Al5GaPBi2Sb3 (Cm)

This crystal was modelled from Ga6PAs2Sb3 (Cm; itself made from GaAs by substitution) by replacing 83.3% of the Ga by Al in an ordered pattern, then replacing As by Bi.

The geometry is from r2SCAN (VASP, 520 eV cutoff) under symmetry constraints. Single-point runs followed with the hybrid HSE06 (VASP). Values from PBEsol (VASP) follow a separate relaxation.

Computing times, on virtual CPUs of a shared Intel Xeon server
Method | k-points | One run
r2SCAN (VASP) | 9×9×3 | 4.8 min on 16 CPUs
PBEsol (VASP) | 9×9×3 | 4.2 min on 8 CPUs
LAK (VASP) | 9×9×3 | 12 min on 8 CPUs
B1WC (VASP) | 5×5×2 | 20 min on 16 CPUs
HSE06 (VASP) | 5×5×2 | 51 min on 16 CPUs
One run is the wall time to compute the 12-atom cell from scratch, at fixed geometry with those k-points, plus any analysis of its bands, orbitals and charges, which differs between methods.

Spin-orbit coupling is left out of the properties listed below, though the crystal holds Bi and Sb. The formation energy's elemental references include orthorhombic P.

Property | r2SCAN | HSE06 | PBEsol
Band gap (eV) | 0.55 | 0.77 | 0.16
Formation energy (eV/atom) | −0.201 | n/a | −0.075
Volume per atom (Å³) | 28.55 | n/a | 28.36
Harmonic-mean electron mass (m_e) | 0.074 | n/a | n/a
Harmonic-mean hole mass (m_e) | 0.13 | n/a | n/a

In r2SCAN the gap is direct; the valence edge is mainly Bi p and Sb p.

At 0 K, the machine-learned potential SevenNet-0 finds no imaginary vibration in a supercell of 48 atoms.

The crystal is monoclinic (Cm). Its primitive cell in extended XYZ format, in Å:
12
Lattice="7.1515 -2.16 0.0028 7.1515 2.16 0.0028 -5.1967 0 11.0889" pbc="T T T"
P -1.328 0 7.894
Al -5.142 0 10.984
Al 3.977 0 1.782
Al 7.865 0 3.783
Al 1.036 0 7.435
Al 5.269 0 9.021
Ga -2.578 0 5.824
Bi 5.189 0 4.278
Bi 1.321 0 2.287
Sb 9.054 0 6.14
Sb 2.639 0 9.581
Sb 11.734 0 0.325